Crystal record: Ti3NiN (Cmcm)

Ti3NiN was built from Zr3NiO (Cmcm) by replacing O by N, then replacing Zr by Ti.

We optimised the atoms and lattice with plane-wave r2SCAN, keeping the symmetry. For comparison we relaxed it with the hybrid HSE06, PBEsol and the machine-learned potential PET-OMat-S.

Computing times, on virtual CPUs of a shared AMD EPYC server
Method | k-points | One run
r2SCAN | 10×10×4 | 88 s on 1 CPU
PBEsol | 10×10×4 | 55 s on 1 CPU
r2SCAN (second run) | 10×10×4 | 55 s on 1 CPU
HSE06 | 10×10×4 | 68 s on 8 CPUs
PET-OMat-S | n/a | under 1 s on 1 CPU
PBEsol+DMFT (w2dynamics) | 12×12×4 | not given
One run is the wall time to compute the 10-atom cell from scratch, at fixed geometry with those k-points, plus any analysis of its bands, orbitals and charges, which differs between methods. DMFT's k-points and times are for primitive cells, which can have fewer atoms, and one run covers its bands and all the iterations of its loop.

The properties listed below are for a state with no moment on Ni. HSE06 tends to make a metal's bands too wide and its moments too large, so a GGA is often nearer to measurement. The density of states is a broadened average over interpolated bands, and can be 20% or more from the value at the Fermi level itself.

Property | r2SCAN | HSE06 | PBEsol | PET-OMat-S
Formation energy (eV/atom) | −1.070 | −1.034 | −1.069 | −0.993
Volume per atom (Å³) | 12.67 | 12.54 | 12.42 | 12.86
Bulk modulus (GPa) | n/a | n/a | 194 | 168
Density of states at E_F (states/eV per atom) | 0.58 | 0.41 | 0.60 | n/a
Shear modulus (GPa) | n/a | n/a | 100 | 82
Debye temperature from elasticity (K) | n/a | n/a | 597 | 543
Highest phonon at Γ (cm⁻¹) | 572 | 586 | 595 | 566

It has no band gap in r2SCAN, and the states at the Fermi level are mainly Ti d. It has none in HSE06 either. Dynamical mean-field theory (PBEsol+DMFT in w2dynamics; U = 8.9 eV and J = 0.93 eV on Ni d; U = 4.6 eV and J = 0.57 eV on Ti d; a static U of 6 eV on N p) describes the paramagnet at 600 K. Such results depend on U and J, and some true Mott insulators stay metals. The paramagnet is a Fermi liquid. It has a mass enhancement of 1.2 and no large unscreened d moment.

At 0 K, r2SCAN finds no imaginary vibration at the zone centre.

The crystal is orthorhombic (Cmcm). Its primitive cell in fractional coordinates:
a, b, c = 5.388, 5.388, 8.104 Å; α, β, γ = 90°, 90°, 147.42°
N 0 0 0
N 0 0 0.5
Ni 0.251 0.749 0.25
Ni 0.749 0.251 0.75
Ti 0.9427 0.0573 0.25
Ti 0.0573 0.9427 0.75
Ti 0.6302 0.3698 0.0577
Ti 0.3698 0.6302 0.9423
Ti 0.3698 0.6302 0.5577
Ti 0.6302 0.3698 0.4423